Relaxed structures: Ta3NbO10

One point defect at a time was put into Ta3NbO10: O vacancy (site 7 of 10); O vacancy (site 8 of 10); Ta vacancy (site 3 of 3). The perfect cell has 28 atoms. Its lattice was held, and the atoms relaxed.

Ta3NbO10 (Pm), relaxed in PBEsol (Quantum ESPRESSO):
{"group": "Pm", "cell": {"a": 5.654, "b": 3.553, "c": 11.999, "beta": 90.0}, "sites": [["Nb", "1b", 0.156, 0.5, 0.1411], ["O", "1a", 0.227, 0, 0.6134], ["O", "1a", 0.271, 0, 0.1145], ["O", "1a", 0.7274, 0, 0.8866], ["O", "1a", 0.7742, 0, 0.3858], ["O", "1b", 0.0004, 0.5, 0.9998], ["O", "1b", 0.0989, 0.5, 0.7669], ["O", "1b", 0.4017, 0.5, 0.2676], ["O", "1b", 0.5012, 0.5, 0.5004], ["O", "1b", 0.5987, 0.5, 0.7331], ["O", "1b", 0.9019, 0.5, 0.2322], ["Ta", "1b", 0.342, 0.5, 0.6413], ["Ta", "1b", 0.6579, 0.5, 0.3587], ["Ta", "1b", 0.8418, 0.5, 0.8584]]}

A neutral O vacancy (site 7 of 10) in Ta3NbO10 (Pm), 28-atom cell, relaxed in r2SCAN (VASP):
27
Lattice="-5.627 0.0007 -3.5637 5.627 -0.0007 -3.5637 0.0015 -12.0563 0" pbc="T T T"
O 0.261 -11.915 -5.346
Ta -0.91 -10.367 -5.346
O 0.373 -9.078 -5.346
O -2.459 -8.986 -5.346
Ta 1.886 -7.668 -5.346
Ta -2.118 -4.604 -5.346
O 2.384 -3.081 -5.346
Nb 1.644 -1.14 -5.346
O -1.272 -4.532 -3.651
O -3.788 -1.206 -3.722
O -1.611 -10.792 -3.627
O -4.42 -7.411 -3.568
O 1.207 -7.412 -3.56
O 4.016 -10.792 -3.5
O 4.355 -4.532 -3.477
O 1.839 -1.207 -3.405
Ta -1.134 -10.551 -1.782
O 0.313 -9.374 -1.782
O -2.44 -8.939 -1.782
Ta 1.688 -7.958 -1.782
O 2.681 -6.222 -1.782
O -2.745 -5.997 -1.782
Ta -1.84 -4.227 -1.782
O 2.22 -3.349 -1.782
O -0.422 -2.864 -1.782
Nb 1.001 -1.657 -1.782
O -0.138 -0.115 -1.782

A neutral O vacancy (site 7 of 10) in Ta3NbO10 (Pm), 28-atom cell, relaxed in PBEsol (Quantum ESPRESSO):
27
Lattice="-5.6545 -0.0001 -3.5532 5.6545 0.0001 -3.5532 -0.0002 -11.999 0" pbc="T T T"
O 0.357 -11.798 -5.33
Ta -0.908 -10.302 -5.33
O -2.495 -8.99 -5.33
O 0.341 -8.973 -5.33
Ta 1.887 -7.634 -5.33
Ta -2.15 -4.607 -5.33
O 2.447 -2.973 -5.33
Nb 1.778 -1.015 -5.33
O -3.805 -1.177 -3.712
O -1.605 -10.789 -3.639
O -4.438 -7.377 -3.563
O -1.295 -4.513 -3.642
O 4.049 -10.789 -3.467
O 1.217 -7.377 -3.544
O 4.359 -4.513 -3.464
O 1.85 -1.177 -3.394
Ta -1.191 -10.549 -1.777
O 0.264 -9.338 -1.777
O -2.488 -8.938 -1.777
Ta 1.668 -7.964 -1.777
O 2.68 -6.222 -1.777
O -2.788 -5.944 -1.777
Ta -1.858 -4.192 -1.777
O 2.226 -3.335 -1.777
O -0.395 -2.883 -1.777
Nb 1.014 -1.662 -1.777
O -0.17 -0.158 -1.777

A neutral O vacancy (site 8 of 10) in Ta3NbO10 (Pm), 28-atom cell, relaxed in r2SCAN (VASP):
27
Lattice="-5.627 0.0007 -3.5637 5.627 -0.0007 -3.5637 0.0015 -12.0563 0" pbc="T T T"
O 0.159 -11.886 -5.346
Ta -1.047 -10.357 -5.346
O 0.362 -9.135 -5.346
O -2.262 -8.721 -5.346
Ta 1.833 -7.825 -5.346
O 2.769 -6.091 -5.346
O -2.641 -5.819 -5.346
Ta -1.607 -4.053 -5.346
O 2.52 -3.075 -5.346
O -0.207 -2.683 -5.346
Nb 1.191 -1.393 -5.346
O -1.849 -10.866 -3.718
O -4.357 -7.504 -3.655
O -4.031 -1.213 -3.659
O -1.191 -4.651 -3.569
O 4.436 -4.652 -3.558
O 1.27 -7.505 -3.472
O 1.596 -1.214 -3.468
O 3.778 -10.866 -3.409
Ta -1.787 -11.066 -1.782
O -2.477 -9.074 -1.782
Ta 2.122 -7.404 -1.782
Ta -1.866 -4.391 -1.782
O -0.275 -3.071 -1.782
O 2.539 -3.028 -1.782
Nb 0.917 -1.722 -1.782
O -0.43 -0.285 -1.782

A neutral O vacancy (site 8 of 10) in Ta3NbO10 (Pm), 28-atom cell, relaxed in PBEsol (Quantum ESPRESSO):
27
Lattice="-5.6545 -0.0001 -3.5532 5.6545 0.0001 -3.5532 -0.0002 -11.999 0" pbc="T T T"
O 0.183 -11.803 -5.33
Ta -1.048 -10.302 -5.33
O 0.355 -9.073 -5.33
O -2.256 -8.674 -5.33
Ta 1.852 -7.798 -5.33
O 2.794 -6.073 -5.33
O -2.668 -5.77 -5.33
Ta -1.615 -4.016 -5.33
O 2.546 -3.031 -5.33
O -0.184 -2.692 -5.33
Nb 1.209 -1.375 -5.33
O -1.852 -10.827 -3.705
O -4.073 -1.178 -3.657
O -4.367 -7.473 -3.644
O -1.211 -4.635 -3.562
O 1.288 -7.473 -3.462
O 4.444 -4.635 -3.544
O 3.803 -10.827 -3.401
O 1.582 -1.178 -3.449
Ta -1.843 -11.062 -1.777
O -2.506 -9.077 -1.777
Ta 2.142 -7.364 -1.777
Ta -1.877 -4.365 -1.777
O -0.272 -3.085 -1.777
O 2.558 -2.976 -1.777
Nb 0.918 -1.725 -1.777
O -0.466 -0.305 -1.777
